Relaxed structures from a DFT study of Re on Si's site in SiC (F-43m)

They can include metastable forms and reference structures, such as a clean host or a free molecule. Learned potentials proposed many of the starting structures, and made any amorphous part.

A periodic cell (C72ReSi71, charge +3), relaxed in r2SCAN:
144
Lattice="-8.7134 -6.535 6.535 -8.7134 -6.535 -6.535 8.7134 -6.535 6.535" pbc="T T T"
Si -6.487 -6.58 -4.307
C -7.623 -7.628 -3.258
C -5.446 -5.442 -3.267
Si -10.891 -8.711 -2.17
Si -6.526 -8.727 -2.161
Si -8.714 -6.535 -2.162
Si -4.352 -6.542 -2.173
C -11.98 -9.801 -1.09
C -7.627 -9.804 -1.087
C -3.27 -9.802 -1.094
C -9.804 -7.623 -1.089
C -5.445 -7.624 -1.089
C -3.271 -5.447 -1.091
Si -10.89 -10.893 -0.003
Si -6.539 -10.893 0.002
Si -2.229 -10.842 0.045
Si -8.714 -8.714 0
Si -4.364 -8.708 0.008
Si -0.001 -8.697 -0.001
Si -6.536 -6.535 -0.001
Si -2.18 -6.535 -0.001
Si -4.364 -4.362 -0.009
Si -0.001 -4.373 -0.001
Si -2.229 -2.227 -0.046
Re -0.001 -0.001 -0.001
C -11.98 -11.982 1.088
C -7.625 -11.98 1.089
C -3.279 -11.978 1.092
C 1.107 -11.964 1.107
C -9.802 -9.804 1.086
C -5.449 -9.801 1.089
C -1.093 -9.792 1.092
C -7.625 -7.623 1.088
C -3.271 -7.623 1.089
C 1.088 -7.623 1.088
C -5.445 -5.445 1.088
C -1.091 -5.446 1.088
C -3.27 -3.268 1.093
C 1.091 -3.277 1.092
C -1.11 -1.106 1.107
Si -10.889 -13.072 2.176
Si -6.539 -13.068 2.176
Si -2.229 -13.024 2.228
Si -13.063 -10.896 2.174
Si -8.72 -10.9 2.17
Si -4.375 -10.879 2.191
Si -0.045 -10.841 2.228
Si -10.903 -8.726 2.16
Si -6.538 -8.711 2.169
Si -2.19 -8.695 2.192
Si 2.175 -8.705 2.176
Si -8.714 -6.535 2.161
Si -4.351 -6.527 2.172
Si -0.001 -6.535 2.179
Si -2.177 -4.365 2.176
Si 2.188 -4.374 2.192
Si 0.043 -2.228 2.228
C -11.979 -14.159 3.269
C -7.627 -14.156 3.265
C -3.27 -14.163 3.268
C -9.802 -11.983 3.265
C -5.45 -11.981 3.269
C -1.092 -11.977 3.278
C -11.984 -9.805 3.264
C -7.618 -9.804 3.266
C -3.271 -9.799 3.27
C 1.094 -9.801 3.268
C -9.806 -7.627 3.256
C -5.445 -7.628 3.266
C -1.089 -7.621 3.269
C 3.264 -7.624 3.265
C -3.266 -5.445 3.265
C 1.087 -5.448 3.269
C -1.096 -3.268 3.268
C 3.269 -3.27 3.27
Si -6.526 -15.23 4.342
Si -10.903 -10.909 4.342
Si -8.758 -8.764 4.305
Si 4.339 -8.726 4.343
Si -6.486 -6.489 4.306
Si -4.341 -4.344 4.343
Si -10.891 -15.24 4.358
Si -8.714 -13.07 4.355
Si -4.364 -13.062 4.362
Si -6.538 -10.9 4.358
Si -2.189 -10.878 4.374
Si 2.175 -10.894 4.365
Si -4.349 -8.709 4.361
Si -0.007 -8.704 4.365
Si -2.176 -6.532 4.358
Si 2.174 -6.537 4.358
Si 0.005 -4.365 4.364
Si 4.348 -4.361 4.36
C -7.623 -16.327 5.442
C -9.804 -14.158 5.446
C -5.445 -14.158 5.444
C -7.625 -11.982 5.446
C -3.27 -11.98 5.446
C 1.089 -11.981 5.446
C -9.806 -9.812 5.442
C -5.445 -9.803 5.441
C -1.089 -9.8 5.448
C 3.264 -9.804 5.445
C -7.605 -7.641 5.426
C -3.266 -7.623 5.447
C 1.088 -7.624 5.445
C 5.434 -7.627 5.442
C -5.436 -5.443 5.443
C -1.09 -5.445 5.445
C 3.265 -5.447 5.447
Si -6.487 -17.377 6.489
Si -4.352 -15.242 6.526
Si -6.536 -13.07 6.534
Si -2.18 -13.07 6.534
Si -4.351 -10.897 6.543
Si -0.001 -10.89 6.534
Si -2.176 -8.712 6.537
Si 2.174 -8.712 6.532
Si -4.34 -6.535 6.535
Si -0.001 -6.535 6.535
Si 4.338 -6.535 6.535
Si -6.487 -8.762 6.58
C -5.446 -16.337 7.628
C -3.271 -14.159 7.623
C -5.445 -11.982 7.624
C -1.09 -11.981 7.623
C -3.266 -9.804 7.624
C 1.087 -9.8 7.621
C -5.436 -7.627 7.627
C -1.09 -7.624 7.624
C 3.265 -7.623 7.622
Si -4.364 -13.077 8.707
Si -2.177 -10.894 8.704
Si 2.188 -10.878 8.695
Si -4.341 -8.726 8.726
Si 0.005 -8.705 8.704
Si 4.347 -8.709 8.708
C -3.27 -11.977 9.801
C 1.091 -11.977 9.791
C -1.096 -9.801 9.801
C 3.269 -9.799 9.799
Si -2.229 -13.116 10.841
Si 0.043 -10.841 10.84
C -1.109 -11.964 11.962

A periodic cell (C72ReSi71, charge +1, atomic moments summing to 1.8 μB), relaxed in r2SCAN:
144
Lattice="-8.7134 -6.535 6.535 -8.7134 -6.535 -6.535 8.7134 -6.535 6.535" pbc="T T T"
Si -6.504 -6.551 -4.325
C -7.622 -7.627 -3.262
C -5.435 -5.444 -3.257
Si -10.89 -8.712 -2.173
Si -6.531 -8.72 -2.169
Si -8.714 -6.535 -2.172
Si -4.351 -6.54 -2.172
C -11.979 -9.801 -1.091
C -7.623 -9.805 -1.085
C -3.278 -9.791 -1.091
C -9.8 -7.624 -1.089
C -5.448 -7.623 -1.087
C -3.266 -5.449 -1.089
Si -10.893 -10.894 -0.002
Si -6.534 -10.894 0.002
Si -2.21 -10.859 0.016
Si -8.714 -8.716 0
Si -4.363 -8.706 0.004
Si 0 -8.707 -0.001
Si -6.538 -6.535 -0.001
Si -2.176 -6.535 -0.001
Si -4.363 -4.364 -0.006
Si 0 -4.364 0
Si -2.211 -2.211 -0.016
Re -0.001 -0.001 -0.001
C -11.981 -11.983 1.088
C -7.624 -11.984 1.086
C -3.273 -11.977 1.093
C 1.147 -11.923 1.146
C -9.803 -9.806 1.086
C -5.447 -9.801 1.09
C -1.092 -9.796 1.092
C -7.626 -7.625 1.089
C -3.266 -7.621 1.088
C 1.087 -7.624 1.089
C -5.449 -5.447 1.086
C -1.089 -5.446 1.089
C -3.279 -3.279 1.091
C 1.091 -3.274 1.093
C -1.149 -1.148 1.147
Si -10.892 -13.073 2.176
Si -6.534 -13.068 2.176
Si -2.21 -13.054 2.211
Si -13.066 -10.894 2.176
Si -8.716 -10.901 2.169
Si -4.364 -10.885 2.185
Si -0.014 -10.858 2.211
Si -10.896 -8.721 2.168
Si -6.537 -8.713 2.174
Si -2.183 -8.703 2.184
Si 2.177 -8.709 2.177
Si -8.714 -6.536 2.172
Si -4.351 -6.53 2.17
Si 0 -6.535 2.181
Si -2.178 -4.361 2.178
Si 2.182 -4.366 2.185
Si 0.014 -2.211 2.212
C -11.979 -14.161 3.269
C -7.623 -14.157 3.263
C -3.278 -14.161 3.279
C -9.803 -11.985 3.264
C -5.447 -11.98 3.269
C -1.091 -11.977 3.274
C -11.982 -9.806 3.265
C -7.622 -9.815 3.255
C -3.268 -9.8 3.27
C 1.091 -9.79 3.279
C -9.805 -7.628 3.261
C -5.435 -7.626 3.256
C -1.091 -7.62 3.27
C 3.265 -7.625 3.266
C -3.267 -5.445 3.266
C 1.089 -5.449 3.271
C -1.092 -3.279 3.279
C 3.268 -3.27 3.27
Si -6.531 -15.239 4.349
Si -10.896 -10.902 4.349
Si -8.727 -8.747 4.323
Si 4.349 -8.72 4.349
Si -6.503 -6.52 4.323
Si -4.349 -4.349 4.35
Si -10.89 -15.244 4.357
Si -8.713 -13.071 4.354
Si -4.363 -13.066 4.365
Si -6.536 -10.897 4.357
Si -2.183 -10.885 4.366
Si 2.177 -10.892 4.361
Si -4.354 -8.712 4.358
Si -0.003 -8.704 4.365
Si -2.179 -6.533 4.359
Si 2.179 -6.536 4.358
Si 0.002 -4.365 4.366
Si 4.353 -4.359 4.358
C -7.622 -16.332 5.442
C -9.801 -14.159 5.445
C -5.448 -14.157 5.447
C -7.626 -11.982 5.445
C -3.265 -11.982 5.449
C 1.088 -11.98 5.445
C -9.805 -9.809 5.443
C -5.435 -9.815 5.444
C -1.09 -9.799 5.448
C 3.266 -9.803 5.444
C -7.565 -7.683 5.387
C -3.269 -7.623 5.447
C 1.089 -7.621 5.448
C 5.44 -7.628 5.442
C -5.44 -5.443 5.441
C -1.089 -5.448 5.448
C 3.268 -5.447 5.447
Si -6.503 -17.395 6.518
Si -4.351 -15.242 6.53
Si -6.537 -13.071 6.535
Si -2.176 -13.07 6.535
Si -4.351 -10.9 6.54
Si -0.001 -10.889 6.534
Si -2.18 -8.711 6.537
Si 2.179 -8.711 6.532
Si -4.353 -6.535 6.535
Si 0 -6.535 6.535
Si 4.353 -6.535 6.535
Si -6.504 -8.746 6.551
C -5.435 -16.326 7.626
C -3.266 -14.159 7.621
C -5.449 -11.984 7.624
C -1.087 -11.98 7.624
C -3.266 -9.804 7.625
C 1.09 -9.799 7.62
C -5.441 -7.628 7.628
C -1.089 -7.622 7.621
C 3.269 -7.623 7.622
Si -4.363 -13.075 8.706
Si -2.178 -10.893 8.708
Si 2.182 -10.885 8.703
Si -4.35 -8.721 8.72
Si 0.003 -8.705 8.704
Si 4.353 -8.711 8.712
C -3.279 -11.98 9.791
C 1.091 -11.978 9.795
C -1.091 -9.791 9.79
C 3.268 -9.801 9.799
Si -2.21 -13.086 10.859
Si 0.014 -10.859 10.858
C -1.148 -11.924 11.923

A periodic cell (C72ReSi71, atomic moments summing to 0.9 μB), relaxed in r2SCAN:
144
Lattice="-8.7134 -6.535 6.535 -8.7134 -6.535 -6.535 8.7134 -6.535 6.535" pbc="T T T"
C -9.888 -7.692 -5.363
Si -8.711 -8.736 -4.327
Si -6.51 -6.531 -4.33
C -9.806 -9.817 -3.25
C -7.623 -7.624 -3.263
C -5.424 -5.442 -3.246
Si -8.714 -10.899 -2.168
Si -10.894 -8.714 -2.17
Si -6.535 -8.713 -2.175
Si -4.346 -6.535 -2.169
C -14.158 -11.978 -1.09
C -11.982 -9.804 -1.087
C -7.623 -9.804 -1.087
C -3.283 -9.79 -1.096
C -9.801 -7.624 -1.089
C -5.448 -7.62 -1.089
C -3.261 -5.445 -1.083
Si -4.357 -13.068 0
Si -10.893 -10.893 0.001
Si -6.534 -10.893 0
Si -2.19 -10.869 -0.003
Si -8.714 -8.715 0
Si -4.362 -8.708 -0.003
Si 0 -8.712 0
Si -6.539 -6.535 -0.001
Si -2.172 -6.535 -0.002
Si -4.364 -4.364 0
Si 0 -4.356 0
Si -2.21 -2.204 -0.004
Re -0.003 -0.059 0
C -14.156 -14.159 1.091
C -11.982 -11.982 1.089
C -7.623 -11.986 1.085
C -3.269 -11.977 1.089
C -9.804 -9.805 1.087
C -5.444 -9.803 1.087
C -1.088 -9.798 1.088
C -7.626 -7.625 1.089
C -3.261 -7.624 1.081
C 1.086 -7.624 1.092
C -5.45 -5.45 1.087
C -1.087 -5.445 1.09
C -3.286 -3.284 1.096
C 1.088 -3.266 1.089
C 1.154 -11.925 1.151
Si -4.364 -15.25 2.184
Si -10.892 -13.07 2.177
Si -6.535 -13.071 2.178
Si -2.213 -13.063 2.215
Si -13.065 -10.891 2.182
Si -8.713 -10.9 2.169
Si -4.359 -10.891 2.178
Si 0.003 -10.871 2.189
Si -10.893 -8.714 2.175
Si -6.533 -8.715 2.171
Si -2.177 -8.711 2.177
Si 2.178 -8.712 2.18
Si -8.714 -6.534 2.177
Si -4.346 -6.536 2.165
Si 0.001 -6.534 2.181
Si -2.179 -4.361 2.181
Si 2.178 -4.359 2.179
C -5.424 -7.629 3.244
C -11.98 -14.158 3.267
C -7.625 -14.16 3.265
C -3.29 -14.164 3.291
C -9.803 -11.982 3.265
C -5.446 -11.984 3.268
C -1.089 -11.977 3.27
C -11.979 -9.801 3.27
C -7.621 -9.818 3.25
C -3.264 -9.805 3.264
C 1.092 -9.792 3.283
C -9.804 -7.625 3.262
C -1.089 -7.623 3.269
C 3.265 -7.622 3.267
C -3.268 -5.448 3.267
C 1.089 -5.445 3.271
C 3.264 -3.264 3.265
Si -8.717 -17.408 4.346
Si -8.716 -8.736 4.326
Si -6.501 -6.528 4.32
Si -10.892 -15.247 4.354
Si -6.537 -15.247 4.357
Si -8.714 -13.071 4.353
Si -4.368 -13.072 4.37
Si 0 -13.068 4.358
Si -10.892 -10.894 4.355
Si -6.535 -10.897 4.354
Si -2.178 -10.89 4.36
Si 2.181 -10.89 4.362
Si -4.35 -8.716 4.351
Si 0.001 -8.708 4.364
Si 4.354 -8.713 4.355
Si -2.179 -6.536 4.358
Si 2.179 -6.534 4.358
Si -4.354 -4.355 4.356
Si 4.351 -4.355 4.352
C -7.627 -16.334 5.446
C -9.8 -14.16 5.443
C -7.627 -11.981 5.445
C -3.264 -11.985 5.448
C 1.088 -11.979 5.446
C -9.802 -9.801 5.446
C -5.429 -9.819 5.439
C -1.091 -9.799 5.447
C 3.269 -9.8 5.448
C -7.541 -7.692 5.363
C -3.27 -7.624 5.445
C 1.09 -7.621 5.449
C 5.441 -7.624 5.444
C -1.09 -5.45 5.45
C 3.269 -5.446 5.446
C -5.453 -14.161 5.454
Si -6.523 -17.404 6.537
Si -4.351 -15.244 6.537
Si -6.541 -13.071 6.537
Si -2.175 -13.071 6.536
Si -4.351 -10.9 6.535
Si -0.001 -10.889 6.534
Si -6.505 -8.738 6.538
Si -2.18 -8.712 6.534
Si 2.179 -8.711 6.535
Si -4.357 -6.534 6.535
Si -0.001 -6.536 6.535
C -5.431 -16.325 7.63
C -3.266 -14.156 7.623
C -5.453 -11.981 7.618
C -1.088 -11.98 7.623
C -3.27 -9.801 7.621
C 1.09 -9.8 7.621
C -1.09 -7.622 7.62
C 3.269 -7.623 7.624
Si -4.367 -13.07 8.703
Si -2.182 -10.891 8.707
Si 2.176 -10.89 8.709
Si -4.355 -8.713 8.714
Si -0.002 -8.709 8.705
C -3.29 -11.977 9.78
C 1.088 -11.978 9.799
C -1.093 -9.793 9.786
C 3.263 -9.805 9.805
Si -2.204 -13.067 10.864
C -1.155 -11.925 11.919

A periodic cell (C72ReSi71, charge +2, atomic moments summing to 0.9 μB), relaxed in r2SCAN:
144
Lattice="-8.7134 -6.535 6.535 -8.7134 -6.535 -6.535 8.7134 -6.535 6.535" pbc="T T T"
C -9.859 -7.64 -5.414
Si -6.49 -6.566 -4.312
C -7.625 -7.626 -3.263
C -5.435 -5.443 -3.256
Si -10.893 -8.711 -2.172
Si -6.532 -8.721 -2.168
Si -8.714 -6.535 -2.169
Si -4.348 -6.539 -2.17
C -11.98 -9.801 -1.089
C -7.625 -9.804 -1.089
C -3.276 -9.795 -1.093
C -9.802 -7.624 -1.09
C -5.448 -7.622 -1.089
C -3.265 -5.446 -1.086
Si -10.891 -10.893 -0.001
Si -6.537 -10.893 0
Si -2.219 -10.851 0.028
Si -8.714 -8.716 0
Si -4.365 -8.706 0.004
Si 0 -8.703 0
Si -6.538 -6.535 0
Si -2.175 -6.535 0
Si -4.364 -4.364 -0.004
Si 0 -4.367 0
Si -2.218 -2.219 -0.029
Re 0.001 0 0
C -11.983 -11.981 1.089
C -7.623 -11.981 1.088
C -3.277 -11.976 1.092
C 1.147 -11.964 1.121
C -9.803 -9.804 1.087
C -5.449 -9.801 1.089
C -1.088 -9.8 1.089
C -7.626 -7.624 1.089
C -3.265 -7.625 1.087
C 1.088 -7.625 1.089
C -5.448 -5.448 1.089
C -1.088 -5.446 1.09
C -3.276 -3.274 1.093
C 1.087 -3.271 1.089
Si -10.891 -13.071 2.177
Si -6.538 -13.069 2.177
Si -2.224 -13.039 2.222
Si -13.064 -10.893 2.179
Si -8.719 -10.899 2.171
Si -4.369 -10.883 2.186
Si -0.028 -10.857 2.213
Si -10.897 -8.721 2.168
Si -6.536 -8.711 2.172
Si -2.182 -8.704 2.184
Si 2.178 -8.707 2.178
Si -8.714 -6.535 2.168
Si -4.348 -6.531 2.17
Si 0 -6.535 2.181
Si -2.178 -4.363 2.177
Si 2.182 -4.366 2.185
Si 0.027 -2.213 2.213
C -11.98 -14.16 3.269
C -7.625 -14.158 3.266
C -3.279 -14.162 3.277
C -9.804 -11.981 3.267
C -5.449 -11.98 3.268
C -1.09 -11.978 3.272
C -11.981 -9.803 3.267
C -7.621 -9.803 3.266
C -3.268 -9.801 3.267
C 1.093 -9.801 3.269
C -9.804 -7.627 3.262
C -5.436 -7.627 3.257
C -1.089 -7.624 3.268
C 3.266 -7.625 3.266
C -3.266 -5.445 3.266
C 1.089 -5.447 3.268
C -1.094 -3.269 3.27
C 3.267 -3.268 3.268
Si -6.532 -15.238 4.349
Si -8.742 -8.747 4.322
Si 4.345 -8.722 4.35
Si -6.492 -6.505 4.312
Si -4.346 -4.348 4.349
Si -10.892 -15.242 4.357
Si -8.714 -13.07 4.354
Si -4.366 -13.065 4.364
Si -10.897 -10.901 4.35
Si -6.537 -10.897 4.357
Si -2.184 -10.884 4.367
Si 2.178 -10.893 4.364
Si -4.351 -8.712 4.356
Si -0.005 -8.706 4.364
Si -2.177 -6.535 4.357
Si 2.176 -6.536 4.357
Si 0.004 -4.364 4.364
Si 4.349 -4.358 4.356
C -7.625 -16.334 5.445
C -9.802 -14.16 5.446
C -5.449 -14.159 5.447
C -7.625 -11.981 5.445
C -3.267 -11.983 5.445
C 1.088 -11.981 5.445
C -9.802 -9.806 5.446
C -5.438 -9.81 5.441
C -1.09 -9.801 5.447
C 3.265 -9.804 5.446
C -7.567 -7.641 5.415
C -3.269 -7.624 5.446
C 1.091 -7.624 5.446
C 5.438 -7.629 5.443
C -5.439 -5.441 5.442
C -1.092 -5.447 5.446
C 3.268 -5.446 5.445
Si -6.495 -17.385 6.506
Si -4.35 -15.241 6.53
Si -6.538 -13.07 6.535
Si -2.176 -13.07 6.534
Si -4.35 -10.899 6.539
Si 0 -10.889 6.535
Si -2.178 -8.712 6.535
Si 2.176 -8.713 6.535
Si -4.347 -6.535 6.534
Si 0 -6.535 6.535
Si 4.346 -6.535 6.535
Si -6.495 -8.755 6.564
C -5.438 -16.33 7.628
C -3.266 -14.158 7.623
C -5.449 -11.981 7.622
C -1.089 -11.981 7.624
C -3.267 -9.804 7.624
C 1.089 -9.802 7.623
C -5.438 -7.629 7.626
C -1.092 -7.624 7.623
C 3.267 -7.623 7.624
Si -4.366 -13.075 8.705
Si -2.179 -10.893 8.706
Si 2.182 -10.885 8.703
Si -4.346 -8.722 8.721
Si 0.004 -8.706 8.706
Si 4.35 -8.712 8.713
C -3.279 -11.978 9.792
C 1.087 -11.979 9.798
C -1.095 -9.801 9.8
C 3.267 -9.802 9.802
Si -2.223 -13.101 10.847
Si 0.027 -10.856 10.857
C -1.146 -11.965 11.95

A periodic cell (C36ReSi35, charge +3), relaxed in HSE06:
72
Lattice="0 -4.3567 8.7134 8.7134 0 4.3567 -4.3567 8.7134 0" pbc="T T T"
Re 0.003 0.003 0.002
C 1.101 1.103 1.097
C -1.09 3.273 1.091
Si 2.227 -0.043 2.225
Si -0.046 2.223 2.227
Si -2.18 4.356 2.197
Si 0.003 6.516 2.176
C 1.092 -1.088 3.275
C -1.096 1.092 3.277
C 3.268 1.093 3.267
C 1.093 3.264 3.269
C -1.086 5.444 3.269
C 3.267 5.434 3.262
C 1.085 7.622 3.265
Si 2.135 6.487 4.309
Si 0.005 0.009 4.365
Si 4.351 -0.002 4.359
Si 2.178 2.178 4.364
Si 6.486 2.225 4.403
Si 4.351 4.349 4.363
Si -0.001 4.356 4.353
Si -2.16 6.538 4.359
C 3.271 -1.086 5.446
C 1.087 1.091 5.444
C 5.436 1.091 5.446
C -1.089 3.262 5.444
C 3.266 3.268 5.444
C -3.267 5.447 5.441
C 1.096 5.448 5.449
C 5.446 5.438 5.449
C 3.264 7.617 5.456
Si 4.365 -2.167 6.524
Si 0.046 -2.127 6.488
Si 2.187 0.016 6.525
Si 0.008 2.18 6.535
Si 4.343 2.189 6.543
Si -2.132 4.402 6.491
Si 2.182 4.351 6.534
Si 6.487 0.048 6.58
Si 4.402 6.49 6.584
C 1.091 -1.079 7.62
C 5.444 -1.094 7.626
C -1.088 1.089 7.62
C 3.268 1.088 7.624
C -3.257 3.257 7.621
C 1.09 3.27 7.62
C 5.442 3.267 7.627
C -1.079 5.45 7.621
C 3.263 5.447 7.626
Si 6.538 -2.178 8.714
Si 2.226 -2.129 8.665
Si 0.004 0.005 8.716
Si 4.349 0.003 8.708
Si 2.169 2.17 8.698
Si 6.523 2.189 8.722
Si 0.01 4.352 8.706
Si 4.359 4.354 8.709
Si -2.131 2.13 8.759
C 5.446 -3.263 9.802
C 3.273 -1.093 9.806
C 7.619 -1.085 9.803
C 1.091 1.085 9.799
C 5.449 1.089 9.809
C -1.081 3.266 9.802
C 3.264 3.266 9.794
Si 4.309 2.132 10.844
Si 2.132 4.311 10.842
Si 4.358 -2.181 10.893
Si 2.169 -0.01 10.881
Si 6.536 0.001 10.898
C 7.619 -3.259 11.974
C 5.444 -1.09 11.978

A periodic cell (C36ReSi35, charge +2, net moment 1 μB), relaxed in HSE06:
72
Lattice="0 -4.3567 8.7134 8.7134 0 4.3567 -4.3567 8.7134 0" pbc="T T T"
C 1.131 1.097 1.119
C -1.09 3.272 1.087
Si 2.222 -0.028 2.218
Si -0.028 2.213 2.209
Si -2.183 4.358 2.187
Si 0 6.523 2.174
C 1.089 -1.087 3.271
C -1.095 1.099 3.272
C 3.277 1.093 3.274
C 1.095 3.269 3.267
C -1.091 5.445 3.264
C 3.265 5.444 3.264
C 1.083 7.621 3.263
Si 0 4.358 4.348
Si 2.145 6.504 4.326
Si 0 0.009 4.359
Si 4.357 0.002 4.362
Si -2.185 2.193 4.36
Si 2.18 2.18 4.36
Si 6.498 2.217 4.382
Si 4.349 4.356 4.358
Si -2.169 6.54 4.354
C 3.268 -1.085 5.443
C 1.088 1.092 5.441
C 5.438 1.1 5.447
C -1.083 3.269 5.434
C 3.264 3.274 5.443
C 5.442 5.446 5.444
C -3.27 5.452 5.437
C 1.09 5.45 5.446
C 3.23 7.63 5.476
Si 4.361 -2.164 6.527
Si 0.024 -2.14 6.499
Si 2.182 0.012 6.525
Si 0.004 2.182 6.529
Si 4.343 2.19 6.538
Si -2.141 4.393 6.49
Si 2.177 4.357 6.532
Si 6.492 0.039 6.574
Si 4.382 6.507 6.567
C 1.088 -1.085 7.619
C 5.435 -1.085 7.63
C -1.087 1.088 7.618
C 3.264 1.09 7.622
C -3.229 3.27 7.594
C 1.085 3.27 7.617
C 5.44 3.271 7.624
C 3.26 5.449 7.624
C -1.086 5.455 7.614
Re 0 -4.349 8.712
Si 6.528 -2.175 8.711
Si 2.211 -2.141 8.681
Si 0.003 0.003 8.711
Si 4.347 0.005 8.711
Si -2.147 2.146 8.738
Si 2.169 2.174 8.699
Si -0.001 4.357 8.7
Si 4.354 4.357 8.709
C 5.433 -3.264 9.79
C 3.27 -1.085 9.804
C 7.615 -1.083 9.798
C 1.088 1.086 9.798
C 5.447 1.096 9.804
C -1.085 3.264 9.799
C 3.262 3.264 9.793
Si 2.133 4.326 10.845
Si 4.355 -2.179 10.889
Si 2.173 -0.003 10.882
Si 6.532 0.006 10.893
Si 4.324 2.149 10.858
C 7.579 -3.262 11.944
C 5.439 -1.083 11.975

A periodic cell (C36ReSi35, charge +1, net moment 2 μB), relaxed in HSE06:
72
Lattice="0 -4.3567 8.7134 8.7134 0 4.3567 -4.3567 8.7134 0" pbc="T T T"
C 1.147 1.148 1.144
C -1.089 3.271 1.091
Si 2.211 -0.014 2.208
Si -0.012 2.209 2.205
Si -2.178 4.356 2.187
Si 2.177 4.354 2.177
Si 0.002 6.527 2.178
C 1.093 -1.089 3.272
C -1.091 1.094 3.267
C 3.28 1.094 3.279
C 1.094 3.277 3.278
C -1.088 5.445 3.269
C 3.264 5.442 3.268
C 1.085 7.622 3.267
Si 2.149 6.507 4.341
Si 0.002 0.01 4.353
Si 4.361 0.001 4.364
Si -2.181 2.182 4.358
Si 2.181 2.182 4.362
Si 6.507 2.209 4.373
Si 0.001 4.357 4.357
Si 4.351 4.361 4.361
Si -2.171 6.537 4.358
C 3.27 -1.089 5.446
C 1.091 1.09 5.442
C 5.443 1.093 5.449
C -1.082 3.26 5.434
C 3.268 3.271 5.447
C -3.268 5.446 5.441
C 1.083 5.44 5.453
C 5.447 5.441 5.45
C 3.218 7.575 5.498
Si 4.358 -2.175 6.532
Si 0.017 -2.147 6.505
Si 2.183 0.007 6.53
Si 0.005 2.176 6.532
Si 4.351 2.184 6.539
Si -2.154 4.372 6.505
Si 2.178 4.353 6.537
Si 6.508 0.019 6.561
Si 4.375 6.507 6.568
C 1.095 -1.087 7.619
C 5.434 -1.094 7.63
C -1.077 1.077 7.62
C 3.267 1.09 7.623
C -3.216 3.213 7.574
C 1.086 3.265 7.623
C 5.445 3.266 7.627
C -1.09 5.446 7.618
C 3.264 5.434 7.637
Re 0.007 -4.356 8.715
Si 6.532 -2.178 8.713
Si 2.208 -2.149 8.696
Si 0.007 -0.004 8.714
Si 4.354 0.002 8.711
Si -2.148 2.146 8.731
Si 2.174 2.174 8.708
Si 4.357 4.35 8.717
Si -0.003 4.354 8.705
C 5.432 -3.265 9.793
C 3.278 -1.079 9.805
C 7.62 -1.077 9.788
C 1.091 1.085 9.802
C 5.449 1.082 9.794
C -1.086 3.263 9.803
C 3.264 3.262 9.801
Si 4.357 -2.175 10.893
Si 6.535 0.002 10.89
Si 4.337 2.147 10.863
Si 2.149 4.34 10.863
C 7.572 -3.214 11.929
C 5.436 -1.076 11.979

A periodic cell (C36ReSi35, net moment 1 μB), relaxed in HSE06:
72
Lattice="0 -4.3567 8.7134 8.7134 0 4.3567 -4.3567 8.7134 0" pbc="T T T"
C -1.09 3.272 1.092
C 1.141 1.145 1.151
Si 2.203 0.004 2.206
Si 0.004 2.203 2.191
Si -2.179 4.356 2.185
Si 2.176 4.354 2.182
Si -0.001 6.532 2.181
C 1.094 -1.09 3.274
C -1.088 1.096 3.266
C 3.287 1.092 3.291
C 1.094 3.277 3.285
C -1.091 5.445 3.27
C 3.263 5.445 3.274
C 1.083 7.621 3.272
Si 0 0.007 4.351
Si 4.365 0.002 4.37
Si -2.178 2.179 4.355
Si 2.182 2.182 4.364
Si 6.528 2.196 4.358
Si 0.001 4.354 4.357
Si 4.351 4.362 4.361
Si -2.176 6.537 4.36
Si 2.147 6.515 4.356
Re 4.368 8.636 4.361
C 1.091 1.087 5.444
C -1.079 3.26 5.43
C -3.272 5.449 5.444
C 3.269 -1.09 5.451
C 5.447 1.096 5.453
C 3.267 3.272 5.453
C 1.075 5.435 5.457
C 5.443 5.446 5.452
C 3.192 7.563 5.53
Si -0.004 -2.157 6.525
Si 4.351 -2.178 6.541
Si 2.179 0.002 6.535
Si 0.003 2.173 6.532
Si 4.354 2.183 6.54
Si -2.154 4.365 6.502
Si 2.173 4.352 6.543
Si 6.503 0.01 6.568
Si 4.362 6.509 6.575
C -3.194 3.197 7.545
C 1.092 -1.089 7.623
C 5.425 -1.094 7.638
C -1.076 1.071 7.62
C 3.264 1.09 7.625
C 1.08 3.263 7.625
C 5.444 3.267 7.63
C -1.1 5.445 7.623
C 3.259 5.427 7.646
Si 2.182 -2.161 8.718
Si 6.524 -2.18 8.717
Si 0.006 -0.009 8.715
Si 4.348 -0.003 8.716
Si -2.151 2.151 8.721
Si 2.171 2.175 8.713
Si 4.353 4.349 8.725
Si -0.013 4.356 8.708
C 5.421 -3.268 9.789
C 3.272 -1.08 9.808
C 7.619 -1.079 9.784
C 1.087 1.085 9.806
C 5.447 1.076 9.788
C -1.091 3.263 9.805
C 3.259 3.26 9.804
Si 4.354 -2.175 10.895
Si 6.534 -0.003 10.889
Si 4.344 2.148 10.862
Si 2.151 4.357 10.876
C 7.572 -3.22 11.926
C 5.435 -1.078 11.982
